Relaxed structures: Au

The outermost plane of Au on both faces of a (001) film of Au was replaced by Nb, In or Ta. The film has 7 atoms in its cell. They relaxed, at the in-plane lattice that an earlier step gave it.

A (001) film of Au, about 12 Å thick, relaxed in PBE (VASP):
7
Lattice="3.3196 0 0 0 3.3196 0 0 0 22.9013" pbc="T T F"
Au 1.66 1.66 6.623
Au 0 0 8.163
Au 1.66 1.66 9.82
Au 0 0 11.451
Au 1.66 1.66 13.081
Au 0 0 14.739
Au 1.66 1.66 16.279

A (001) film of Au, about 12 Å thick, with Nb for the outermost Au, relaxed in PBE (VASP):
7
Lattice="3.3196 0 0 0 3.3196 0 0 0 22.8197" pbc="T T F"
Nb 1.66 1.66 6.635
Au 0 0 8.073
Au 1.66 1.66 9.734
Au 0 0 11.41
Au 1.66 1.66 13.086
Au 0 0 14.747
Nb 1.66 1.66 16.185

A (001) film of Au, about 12 Å thick, with In for the outermost Au, relaxed in PBE (VASP):
7
Lattice="3.3196 0 0 0 3.3196 0 0 0 22.8197" pbc="T T F"
In 1.66 1.66 6.22
Au 0 0 8.11
Au 1.66 1.66 9.782
Au 0 0 11.41
Au 1.66 1.66 13.038
Au 0 0 14.71
In 1.66 1.66 16.6

A (001) film of Au, about 12 Å thick, with Ta for the outermost Au, relaxed in PBE (VASP):
7
Lattice="3.3196 0 0 0 3.3196 0 0 0 22.8197" pbc="T T F"
Ta 1.66 1.66 6.66
Au 0 0 8.048
Au 1.66 1.66 9.73
Au 0 0 11.41
Au 1.66 1.66 13.089
Au 0 0 14.772
Ta 1.66 1.66 16.16
